Computed properties of NaInClI (P4/mmm)

This crystal was modelled from NaLiClI (P4/mmm) by replacing Li by In.

GPAW relaxed the cell in PBEsol, with GPAW's PBE PAW data sets, plane waves to 550 eV, Gaussian smearing of 0.1 eV. That geometry also served for the hybrid HSE06@PBE (GPAW). A copy was also relaxed with the machine-learned potential PET-MAD-S 1.6.

Computing times, on virtual CPUs of a shared server
Method | k-points | One run
PBEsol (GPAW) | 9×9×6 | 95 s on 2 CPUs
LAK (VASP) | 9×9×6 | not given
HSE06@PBE (GPAW) | 5×5×4 | 2.3 min on 2 CPUs
PET-MAD-S 1.6 | n/a | under 1 s on 1 CPU
One run is the wall time to compute the 4-atom cell from scratch, at fixed geometry with those k-points, plus any analysis of its bands, orbitals and charges, which differs between methods.

A machine-learned potential finds that this structure, once disturbed, distorts and gains at least 47 meV per atom. Spin-orbit coupling is left out of the properties listed below, though the crystal holds I. The formation energy's elemental references include the I2 molecule.

The crystal is tetragonal (P4/mmm). Its primitive cell in fractional coordinates:
a, b, c = 4.621, 4.621, 6.178 Å; α, β, γ = 90°, 90°, 90°
In 0 0 0
Na 0.5 0.5 0.5
Cl 0 0 0.5
I 0.5 0.5 0

Na has 4 Cl at 3.27 and 2 I at 3.09 Å; In has 2 Cl at 3.09 and 4 I at 3.27 Å.

At 0 K, PET-MAD-S 1.6 finds it unstable, with imaginary vibration at the zone centre (down to 102i cm⁻¹).

Property | Method and value
Band gap (eV) | PBEsol gives 0.76, HSE06@PBE gives 1.25
Formation energy (eV/atom) | PBEsol gives −1.068, PET-MAD-S 1.6 gives −1.207
Volume per atom (Å³) | PBEsol gives 32.99, PET-MAD-S 1.6 gives 34.41
Bulk modulus (GPa) | PET-MAD-S 1.6 gives 18
Harmonic-mean electron mass (m_e) | PBEsol gives 0.183
Harmonic-mean hole mass (m_e) | PBEsol gives 0.14

In PBEsol the gap is direct; the valence edge is mainly In s and I p; the conduction edge is mainly In p and I s. Local-orbital revPBE in the program SIESTA disagrees on the volume per atom, giving 38.03 Å³.